Relaxed structures: MoTaS2Se2

In MoTaS2Se2, one S atom in 8 (next to 3 Ta) was replaced by P, As or Sb. All runs used one cell of 24 atoms, in which the atoms and the lattice relaxed.

Sb substituting for S (next to 3 Ta) in MoTaS2Se2 (P3m1), 1 in 8, relaxed in PBE+D3(BJ) (GPAW):
{"group": "P3m1", "cell": {"a": 6.536, "c": 12.659}, "sites": [["Mo", "1c", "2/3", "1/3", 0.7445], ["Mo", "3d", 0.1662, 0.3325, 0.7437], ["S", "1a", 0, 0, 0.6234], ["S", "3d", 0.1668, 0.3335, 0.3774], ["S", "3d", 0.5001, 0.0002, 0.6248], ["Sb", "1c", "2/3", "1/3", 0.4233], ["Se", "1a", 0, 0, 0.8775], ["Se", "1c", "2/3", "1/3", 0.1113], ["Se", "3d", 0.0004, 0.5002, 0.8776], ["Se", "3d", 0.1673, 0.3345, 0.1143], ["Ta", "1a", 0, 0, 0.2562], ["Ta", "3d", 0.5027, 0.0054, 0.2501]]}
